Relaxed structures: Fe2CoNi

Biaxial strain was applied to Fe2CoNi in the (001) plane. Positive strain is tensile. Indices refer to the conventional cell of the ordered crystal (Pmmm). On the tetragonal axes of the simpler crystal in which Co and Ni aren't told apart, (001) is of the type {100}. The atoms and the rest of the lattice relaxed, so that the only stress is the imposed one.

Fe2CoNi (Pmmm), -2% biaxial strain in the (001) plane, spin-polarized, relaxed in LDA (VASP):
{"group": "Pmmm", "cell": {"a": 2.366, "b": 3.366, "c": 4.898}, "sites": [["Co", "1h", 0.5, 0.5, 0.5], ["Fe", "2q", 0, 0, 0.2563], ["Ni", "1f", 0.5, 0.5, 0]]}

Fe2CoNi (Pmmm), -1% biaxial strain in the (001) plane, spin-polarized, relaxed in LDA (VASP):
{"group": "Pmmm", "cell": {"a": 2.39, "b": 3.4, "c": 4.864}, "sites": [["Co", "1h", 0.5, 0.5, 0.5], ["Fe", "2q", 0, 0, 0.256], ["Ni", "1f", 0.5, 0.5, 0]]}

Fe2CoNi (Pmmm), +1% biaxial strain in the (001) plane, spin-polarized, relaxed in LDA (VASP):
{"group": "Pmmm", "cell": {"a": 2.438, "b": 3.469, "c": 4.811}, "sites": [["Co", "1h", 0.5, 0.5, 0.5], ["Fe", "2q", 0, 0, 0.2555], ["Ni", "1f", 0.5, 0.5, 0]]}

Fe2CoNi (Pmmm), +2% biaxial strain in the (001) plane, spin-polarized, relaxed in LDA (VASP):
{"group": "Pmmm", "cell": {"a": 2.462, "b": 3.503, "c": 4.792}, "sites": [["Co", "1h", 0.5, 0.5, 0.5], ["Fe", "2q", 0, 0, 0.2549], ["Ni", "1f", 0.5, 0.5, 0]]}

Fe2CoNi (Pmmm), +2% biaxial strain in the (001) plane, other dimensions held, spin-polarized, relaxed in LDA (VASP):
{"group": "Pmmm", "cell": {"a": 2.462, "b": 3.503, "c": 4.836}, "sites": [["Co", "1h", 0.5, 0.5, 0.5], ["Fe", "2q", 0, 0, 0.2548], ["Ni", "1f", 0.5, 0.5, 0]]}
